Orthorhombic Y2In3Al3 from first principles

This crystal was derived from Y2Ga3Al3 (Pmmm) by replacing Ga by In.

Method
Our DFT code relaxed the cell in r2SCAN, with our DFT code's soft PAW datasets, plane waves to 500 eV, Gaussian smearing of 0.1 eV. A copy was also relaxed with the hybrid HSE06 (our DFT code) and PBEsol (our DFT code).

Computing times, on virtual CPUs of a shared AMD EPYC server
Method | k-points | One run
r2SCAN (our DFT code) | 9×9×5 | 78 s on 1 CPU
PBEsol (our DFT code) | 9×9×5 | 45 s on 1 CPU
MS-PBEl (VASP) | 9×9×5 | not given
r2SCAN+SOC (our DFT code) | 9×9×5 | 90 s on 2 CPUs
HSE12s (our DFT code) | 7×7×4 | 56 s on 4 CPUs
HSE06 (our DFT code) | 7×7×4 | 50 s on 4 CPUs
One run is the wall time to compute the 8-atom cell from scratch, at fixed geometry with those k-points, plus any analysis of its bands, orbitals and charges, which differs between methods.

The resistivity is only the part that phonons cause in a perfect, ordered crystal, by the Boltzmann equation with harmonic phonons and no thermal expansion. In tests, half of 74 compounds measured 1.1 to 2 times r2SCAN's value, or 1.2 to 2.1 times PBEsol's, in part from their defects. A quarter measured more, carbides often several times as much, and a few about a third less than was computed. The mean over directions is the inverse of the mean conductivity, and is near a polycrystal's value. HSE06 tends to make a metal's bands too wide and its moments too large, so a GGA is often nearer to measurement.

Structure
The crystal is orthorhombic (Pmmm). Its primitive cell in POSCAR format:
Y2In3Al3
1.0
4.4402 0 0
0 4.3961 0
0 0 8.9359
Al In Y
3 3 2
Direct
0 0.5 0.5
0.5 0.5 0.2625
0.5 0.5 0.7375
0.5 0 0
0.5 0 0.5
0 0.5 0
0 0 0.2551
0 0 0.7449

Stability
At 0 K, r2SCAN finds no imaginary vibration in a supercell of 144 atoms.

Properties
Formation energy (eV/atom): r2SCAN gives −0.446, HSE06 gives −0.451, PBEsol gives −0.431
Volume per atom (Å³): r2SCAN gives 21.80, HSE06 gives 21.81, PBEsol gives 21.26
Resistivity from phonons at 300 K (mean over directions), in μΩ cm: r2SCAN gives 12.8, PBEsol gives 12.1
Bulk modulus (GPa): HSE06 gives 66, PBEsol gives 70

It has no band gap in r2SCAN. It has none in HSE12s or HSE06 either.